Relaxed structures: CuAl3

In CuAl3, one Al atom in 24 (site 1 of 4) was replaced by Sn or Hg. All runs used one cell of 32 atoms, in which the atoms and the lattice relaxed.

CuAl3 (R-3m), relaxed in r2SCAN:
{"group": "R-3m", "cell": {"a": 2.796, "c": 51.952}, "sites": [["Al", "3a", 0, 0, 0], ["Al", "3b", 0, 0, 0.5], ["Al", "6c", 0, 0, 0.122], ["Al", "6c", 0, 0, 0.2558], ["Cu", "6c", 0, 0, 0.3723]]}

CuAl3 (R-3m), relaxed in PBEsol:
{"group": "R-3m", "cell": {"a": 2.803, "c": 52.022}, "sites": [["Al", "3a", 0, 0, 0], ["Al", "3b", 0, 0, 0.5], ["Al", "6c", 0, 0, 0.1215], ["Al", "6c", 0, 0, 0.2565], ["Cu", "6c", 0, 0, 0.3719]]}

CuAl3 (R-3m), relaxed in HSE06:
{"group": "R-3m", "cell": {"a": 2.822, "c": 52.302}, "sites": [["Al", "3a", 0, 0, 0], ["Al", "3b", 0, 0, 0.5], ["Al", "6c", 0, 0, 0.1221], ["Al", "6c", 0, 0, 0.2556], ["Cu", "6c", 0, 0, 0.3724]]}

Sn substituting for Al (site 1 of 4) in CuAl3 (R-3m), 1 in 24, relaxed in r2SCAN:
{"group": "R3m", "cell": {"a": 5.626, "c": 52.472}, "sites": [["Al", "3a", 0, 0, 0.0003], ["Al", "3a", 0, 0, 0.1205], ["Al", "3a", 0, 0, 0.2563], ["Al", "3a", 0, 0, 0.4998], ["Al", "3a", 0, 0, 0.7436], ["Al", "9b", 0.0001, 0.5, 0.0006], ["Al", "9b", 0.0002, 0.5001, 0.8782], ["Al", "9b", 0.0009, 0.5005, 0.121], ["Al", "9b", 0.0065, 0.5033, 0.2579], ["Al", "9b", 0.1669, 0.3338, 0.0769], ["Al", "9b", 0.1692, 0.3385, 0.831], ["Cu", "3a", 0, 0, 0.3722], ["Cu", "3a", 0, 0, 0.6293], ["Cu", "9b", 0.167, 0.3339, 0.7056], ["Cu", "9b", 0.1686, 0.3371, 0.962], ["Sn", "3a", 0, 0, 0.8782]]}

Sn substituting for Al (site 1 of 4) in CuAl3 (R-3m), 1 in 24, relaxed in PBEsol:
{"group": "R3m", "cell": {"a": 5.641, "c": 52.527}, "sites": [["Al", "3a", 0, 0, 0.257], ["Al", "3a", 0, 0, 0.5001], ["Al", "3a", 0, 0, 0.7431], ["Al", "3a", 0, 0, 0.8799], ["Al", "3a", 0, 0, 0.9997], ["Al", "9b", 0.0005, 0.5003, 0.2571], ["Al", "9b", 0.0049, 0.5024, 0.5024], ["Al", "9b", 0.1668, 0.3335, 0.3327], ["Al", "9b", 0.1668, 0.3336, 0.4546], ["Al", "9b", 0.1672, 0.3343, 0.2128], ["Al", "9b", 0.1697, 0.3394, 0.0748], ["Cu", "3a", 0, 0, 0.3703], ["Cu", "3a", 0, 0, 0.6281], ["Cu", "9b", 0.001, 0.5005, 0.6281], ["Cu", "9b", 0.0043, 0.5022, 0.371], ["Sn", "3a", 0, 0, 0.1215]]}

Sn substituting for Al (site 1 of 4) in CuAl3 (R-3m), 1 in 24, relaxed in HSE06:
{"group": "R3m", "cell": {"a": 5.672, "c": 52.943}, "sites": [["Al", "3a", 0, 0, 0.2562], ["Al", "3a", 0, 0, 0.5002], ["Al", "3a", 0, 0, 0.7438], ["Al", "3a", 0, 0, 0.8796], ["Al", "3a", 0, 0, 0.9996], ["Al", "9b", 0.0006, 0.5003, 0.2563], ["Al", "9b", 0.0053, 0.5026, 0.5025], ["Al", "9b", 0.1667, 0.3334, 0.3327], ["Al", "9b", 0.1668, 0.3335, 0.455], ["Al", "9b", 0.1672, 0.3343, 0.2124], ["Al", "9b", 0.1701, 0.3401, 0.0756], ["Cu", "3a", 0, 0, 0.3707], ["Cu", "3a", 0, 0, 0.6277], ["Cu", "9b", 0.0004, 0.5002, 0.6276], ["Cu", "9b", 0.0034, 0.5017, 0.3714], ["Sn", "3a", 0, 0, 0.122]]}

Hg substituting for Al (site 1 of 4) in CuAl3 (R-3m), 1 in 24, relaxed in r2SCAN:
{"group": "R3m", "cell": {"a": 5.619, "c": 52.203}, "sites": [["Al", "3a", 0, 0, 0.2562], ["Al", "3a", 0, 0, 0.5002], ["Al", "3a", 0, 0, 0.7439], ["Al", "3a", 0, 0, 0.8792], ["Al", "3a", 0, 0, 0.9999], ["Al", "9b", 0.0001, 0.5, 0.8786], ["Al", "9b", 0.0003, 0.5001, 0.2563], ["Al", "9b", 0.0006, 0.5003, 0.1215], ["Al", "9b", 0.0056, 0.5028, 0.5013], ["Al", "9b", 0.1668, 0.3336, 0.333], ["Al", "9b", 0.1696, 0.3392, 0.0762], ["Cu", "3a", 0, 0, 0.3712], ["Cu", "3a", 0, 0, 0.6279], ["Cu", "9b", 0.0007, 0.5003, 0.6278], ["Cu", "9b", 0.0023, 0.5011, 0.3719], ["Hg", "3a", 0, 0, 0.122]]}

Hg substituting for Al (site 1 of 4) in CuAl3 (R-3m), 1 in 24, relaxed in PBEsol:
{"group": "R3m", "cell": {"a": 5.631, "c": 52.239}, "sites": [["Al", "3a", 0, 0, 0.1204], ["Al", "3a", 0, 0, 0.2567], ["Al", "3a", 0, 0, 0.5], ["Al", "3a", 0, 0, 0.7431], ["Al", "3a", 0, 0, 0], ["Al", "9b", 0.0002, 0.5001, 0.0002], ["Al", "9b", 0.0054, 0.5027, 0.2576], ["Al", "9b", 0.1667, 0.3334, 0.4544], ["Al", "9b", 0.1668, 0.3335, 0.0765], ["Al", "9b", 0.1669, 0.3339, 0.2122], ["Al", "9b", 0.1691, 0.3382, 0.8323], ["Cu", "3a", 0, 0, 0.3718], ["Cu", "3a", 0, 0, 0.629], ["Cu", "9b", 0.1672, 0.3343, 0.7052], ["Cu", "9b", 0.1679, 0.3358, 0.9617], ["Hg", "3a", 0, 0, 0.8785]]}

Hg substituting for Al (site 1 of 4) in CuAl3 (R-3m), 1 in 24, relaxed in HSE06:
{"group": "R3m", "cell": {"a": 5.665, "c": 52.621}, "sites": [["Al", "3a", 0, 0, 0.256], ["Al", "3a", 0, 0, 0.5001], ["Al", "3a", 0, 0, 0.7441], ["Al", "3a", 0, 0, 0.8792], ["Al", "3a", 0, 0, 0.9999], ["Al", "9b", 0.0004, 0.5002, 0.256], ["Al", "9b", 0.0005, 0.5002, 0.1215], ["Al", "9b", 0.006, 0.503, 0.5012], ["Al", "9b", 0.1667, 0.3334, 0.2118], ["Al", "9b", 0.1668, 0.3335, 0.3331], ["Al", "9b", 0.1696, 0.3392, 0.0765], ["Cu", "3a", 0, 0, 0.3713], ["Cu", "3a", 0, 0, 0.6278], ["Cu", "9b", 0.0006, 0.5003, 0.6277], ["Cu", "9b", 0.0023, 0.5011, 0.372], ["Hg", "3a", 0, 0, 0.1223]]}
